Relaxed structures: WMoS3Te

In WMoS3Te, one S atom in 12 (site 2 of 3) was replaced by Cl or As. All runs used one cell of 24 atoms, in which the atoms and the lattice relaxed.

Cl substituting for S (site 2 of 3) in WMoS3Te (P3m1), 1 in 12, relaxed in rev-vdW-DF2 (VASP) (doubtful):
{"group": "P3m1", "cell": {"a": 6.546, "c": 12.725}, "sites": [["Cl", "1a", 0, 0, 0.6154], ["Mo", "1c", "2/3", "1/3", 0.7448], ["Mo", "3d", 0.171, 0.3421, 0.7442], ["S", "1a", 0, 0, 0.8604], ["S", "1c", "2/3", "1/3", 0.3872], ["S", "3d", 0.0022, 0.5011, 0.865], ["S", "3d", 0.1668, 0.3337, 0.3871], ["S", "3d", 0.5001, 0.0002, 0.6242], ["Te", "1c", "2/3", "1/3", 0.1145], ["Te", "3d", 0.1666, 0.3332, 0.1146], ["W", "1a", 0, 0, 0.2682], ["W", "3d", 0.5001, 0.0002, 0.2681]]}

As substituting for S (site 2 of 3) in WMoS3Te (P3m1), 1 in 12, relaxed in rev-vdW-DF2 (VASP):
{"group": "P3m1", "cell": {"a": 6.553, "c": 12.579}, "sites": [["As", "1a", 0, 0, 0.6096], ["Mo", "1c", "2/3", "1/3", 0.7436], ["Mo", "3d", 0.1683, 0.3366, 0.7451], ["S", "1a", 0, 0, 0.8636], ["S", "1c", "2/3", "1/3", 0.388], ["S", "3d", 0.001, 0.5005, 0.6234], ["S", "3d", 0.1657, 0.3314, 0.3879], ["S", "3d", 0.5017, 0.0033, 0.8663], ["Te", "1c", "2/3", "1/3", 0.1135], ["Te", "3d", 0.1668, 0.3337, 0.1127], ["W", "1a", 0, 0, 0.268], ["W", "3d", 0.0003, 0.5002, 0.2692]]}
